Nb2VMo5 (I4/mmm)

The starting structure is a calculated one from the Alexandria database (agm003471761).

We optimised the atoms and lattice with plane-wave r2SCAN in our DFT code, keeping the symmetry. For comparison we relaxed it with PBEsol (our DFT code), the machine-learned potential PET-MAD-S 1.6 and the hybrid HSE06 (our DFT code).

Computing times, on virtual CPUs of a shared AMD EPYC server
Method | k-points | One run
r2SCAN (our DFT code) | 8×8×8 | 58 s on 1 CPU
r2SCAN (VASP) | 8×8×8 | not given
PBEsol (our DFT code) | 8×8×8 | 39 s on 1 CPU
TASK (VASP) | 8×8×8 | not given
r2SCAN+D3(BJ)-ATM (our DFT code) | 8×8×8 | 38 s on 1 CPU
HSE06 (our DFT code) | 8×8×8 | 1.8 min on 8 CPUs
PET-MAD-S 1.6 | n/a | under 1 s on 1 CPU
One run is the wall time to compute the 8-atom cell from scratch, at fixed geometry with those k-points, plus any analysis of its bands, orbitals and charges, which differs between methods.

HSE06 tends to make a metal's bands too wide and its moments too large, so a GGA is often nearer to measurement. The density of states is a broadened average over interpolated bands, and can be 20% or more from the value at the Fermi level itself. The k-mesh alone can make changes of about 3% in the density of states, so its trend here is hardly resolved.

The crystal is tetragonal (I4/mmm). Its primitive cell in POSCAR format:
Nb2VMo5
1.0
-3.1651 3.1651 3.168
3.1651 -3.1651 3.168
3.1651 3.1651 -3.168
V Nb Mo
1 2 5
Direct
0 0 0
0.5 0 0.5
0 0.5 0.5
0.5 0.5 0
0.5 0.5 0.5
0.5 0 0
0 0 0.5
0 0.5 0

Property | Method and value
Formation energy (eV/atom) | r2SCAN gives −0.095, PBEsol gives −0.090, PET-MAD-S 1.6 gives −0.068, HSE06 gives −0.102
Bulk modulus (GPa) | PBEsol gives 244, PET-MAD-S 1.6 gives 147, HSE06 gives 250
Density of states within 0.4 eV of E_F (states/eV per atom) | r2SCAN gives 0.59, PBEsol gives 0.61, HSE06 gives 0.47
Shear modulus (GPa) | PBEsol gives 99, PET-MAD-S 1.6 gives 74

At 0 K, PBEsol finds no imaginary vibration at the zone centre.